Relaxed structures: Zr3Au

In Zr3Au, every Zr atom was replaced by Ti or Hf. Each began in the structure of Zr3Au, and the atoms and the lattice relaxed within its symmetry.

Zr3Au (P4/mmm), relaxed in r2SCAN (VASP):
{"group": "P4/mmm", "cell": {"a": 3.244, "c": 8.199}, "sites": [["Au", "1b", 0, 0, 0.5], ["Zr", "1a", 0, 0, 0], ["Zr", "2h", 0.5, 0.5, 0.2672]]}

Zr3Au (P4/mmm), relaxed in PBEsol (GPAW):
{"group": "P4/mmm", "cell": {"a": 3.213, "c": 8.049}, "sites": [["Au", "1b", 0, 0, 0.5], ["Zr", "1a", 0, 0, 0], ["Zr", "2h", 0.5, 0.5, 0.2655]]}

Zr3Au (P4/mmm), relaxed in OFR2 (VASP):
{"group": "P4/mmm", "cell": {"a": 3.221, "c": 8.134}, "sites": [["Au", "1b", 0, 0, 0.5], ["Zr", "1a", 0, 0, 0], ["Zr", "2h", 0.5, 0.5, 0.2671]]}

Ti3Au (P4/mmm), relaxed in r2SCAN (VASP):
{"group": "P4/mmm", "cell": {"a": 2.959, "c": 7.778}, "sites": [["Au", "1b", 0, 0, 0.5], ["Ti", "1a", 0, 0, 0], ["Ti", "2h", 0.5, 0.5, 0.25]]}

Ti3Au (P4/mmm), relaxed in PBEsol (GPAW):
{"group": "P4/mmm", "cell": {"a": 2.944, "c": 7.633}, "sites": [["Au", "1b", 0, 0, 0.5], ["Ti", "1a", 0, 0, 0], ["Ti", "2h", 0.5, 0.5, 0.2476]]}

Ti3Au (P4/mmm), relaxed in OFR2 (VASP):
{"group": "P4/mmm", "cell": {"a": 2.939, "c": 7.734}, "sites": [["Au", "1b", 0, 0, 0.5], ["Ti", "1a", 0, 0, 0], ["Ti", "2h", 0.5, 0.5, 0.2499]]}

Hf3Au (P4/mmm), relaxed in PBEsol (GPAW):
{"group": "P4/mmm", "cell": {"a": 3.172, "c": 8.044}, "sites": [["Au", "1b", 0, 0, 0.5], ["Hf", "1a", 0, 0, 0], ["Hf", "2h", 0.5, 0.5, 0.2634]]}

Hf3Au (P4/mmm), relaxed in OFR2 (VASP):
{"group": "P4/mmm", "cell": {"a": 3.165, "c": 8.055}, "sites": [["Au", "1b", 0, 0, 0.5], ["Hf", "1a", 0, 0, 0], ["Hf", "2h", 0.5, 0.5, 0.2641]]}

Ti3Au (P4/mmm), held on the lattice of Zr3Au, relaxed in r2SCAN (VASP):
{"group": "P4/mmm", "cell": {"a": 3.244, "c": 8.199}, "sites": [["Au", "1b", 0, 0, 0.5], ["Ti", "1a", 0, 0, 0], ["Ti", "2h", 0.5, 0.5, 0.2549]]}

Ti3Au (P4/mmm), held on the lattice of Zr3Au, relaxed in PBEsol (GPAW):
{"group": "P4/mmm", "cell": {"a": 3.212, "c": 8.051}, "sites": [["Au", "1b", 0, 0, 0.5], ["Ti", "1a", 0, 0, 0], ["Ti", "2h", 0.5, 0.5, 0.2527]]}

Ti3Au (P4/mmm), held on the lattice of Zr3Au, relaxed in OFR2 (VASP):
{"group": "P4/mmm", "cell": {"a": 3.22, "c": 8.136}, "sites": [["Au", "1b", 0, 0, 0.5], ["Ti", "1a", 0, 0, 0], ["Ti", "2h", 0.5, 0.5, 0.2554]]}
